Relaxed structures: YTiF6

Biaxial strain was applied to YTiF6 in the (110) plane. Positive strain is tensile. The atoms and the rest of the lattice relaxed, so that the only stress is the imposed one.

YTiF6 (Fm-3m), -1% biaxial strain in the (110) plane, spin-polarized, relaxed in PBEsol (Quantum ESPRESSO):
{"group": "Immm", "cell": {"a": 5.771, "b": 5.885, "c": 8.161}, "sites": [["F", "4i", 0, 0, 0.2625], ["F", "8n", 0.2381, 0.2373, 0.5], ["Ti", "2c", 0, 0, 0.5], ["Y", "2a", 0, 0, 0]]}

YTiF6 (Fm-3m), -0.5% biaxial strain in the (110) plane, spin-polarized, relaxed in r2SCAN (VASP) (doubtful: the run may have ended in a false, metastable or unconverged electronic or spin state):
{"group": "Immm", "cell": {"a": 5.828, "b": 5.884, "c": 8.242}, "sites": [["F", "4i", 0, 0, 0.2621], ["F", "8n", 0.2381, 0.2375, 0.5], ["Ti", "2c", 0, 0, 0.5], ["Y", "2a", 0, 0, 0]]}

YTiF6 (Fm-3m), -0.5% biaxial strain in the (110) plane, spin-polarized, relaxed in PBEsol (Quantum ESPRESSO):
{"group": "Immm", "cell": {"a": 5.8, "b": 5.857, "c": 8.202}, "sites": [["F", "4i", 0, 0, 0.2625], ["F", "8n", 0.2378, 0.2374, 0.5], ["Ti", "2c", 0, 0, 0.5], ["Y", "2a", 0, 0, 0]]}

YTiF6 (Fm-3m), +0.5% biaxial strain in the (110) plane, spin-polarized, relaxed in r2SCAN (VASP) (doubtful: the run may have ended in a false, metastable or unconverged electronic or spin state):
{"group": "Immm", "cell": {"a": 5.83, "b": 5.887, "c": 8.325}, "sites": [["F", "4i", 0, 0, 0.2623], ["F", "8n", 0.2381, 0.2375, 0.5], ["Ti", "2c", 0, 0, 0.5], ["Y", "2a", 0, 0, 0]]}

YTiF6 (Fm-3m), +0.5% biaxial strain in the (110) plane, spin-polarized, relaxed in PBEsol (Quantum ESPRESSO):
{"group": "Immm", "cell": {"a": 5.801, "b": 5.858, "c": 8.285}, "sites": [["F", "4i", 0, 0, 0.2624], ["F", "8n", 0.2377, 0.2374, 0.5], ["Ti", "2c", 0, 0, 0.5], ["Y", "2a", 0, 0, 0]]}

YTiF6 (Fm-3m), +1% biaxial strain in the (110) plane, spin-polarized, relaxed in r2SCAN (VASP) (doubtful: the cells may be in different spin or electronic states, so their differences needn't come from the stated change):
{"group": "Immm", "cell": {"a": 5.789, "b": 5.916, "c": 8.366}, "sites": [["F", "4i", 0, 0, 0.26], ["F", "8n", 0.2341, 0.24, 0.5], ["Ti", "2c", 0, 0, 0.5], ["Y", "2a", 0, 0, 0]]}

YTiF6 (Fm-3m), +1% biaxial strain in the (110) plane, spin-polarized, relaxed in PBEsol (Quantum ESPRESSO):
{"group": "Immm", "cell": {"a": 5.773, "b": 5.887, "c": 8.326}, "sites": [["F", "4i", 0, 0, 0.2623], ["F", "8n", 0.2377, 0.2372, 0.5], ["Ti", "2c", 0, 0, 0.5], ["Y", "2a", 0, 0, 0]]}

YTiF6 (Fm-3m), +1% biaxial strain in the (110) plane, other dimensions held, spin-polarized, relaxed in r2SCAN (VASP) (doubtful: the run may have ended in a false, metastable or unconverged electronic or spin state):
{"group": "Immm", "cell": {"a": 5.857, "b": 5.916, "c": 8.366}, "sites": [["F", "4i", 0, 0, 0.2602], ["F", "8n", 0.2373, 0.2364, 0.5], ["Ti", "2c", 0, 0, 0.5], ["Y", "2a", 0, 0, 0]]}

YTiF6 (Fm-3m), +1% biaxial strain in the (110) plane, other dimensions held, spin-polarized, relaxed in PBEsol (Quantum ESPRESSO):
{"group": "Immm", "cell": {"a": 5.829, "b": 5.887, "c": 8.326}, "sites": [["F", "4i", 0, 0, 0.2625], ["F", "8n", 0.2375, 0.2373, 0.5], ["Ti", "2c", 0, 0, 0.5], ["Y", "2a", 0, 0, 0]]}
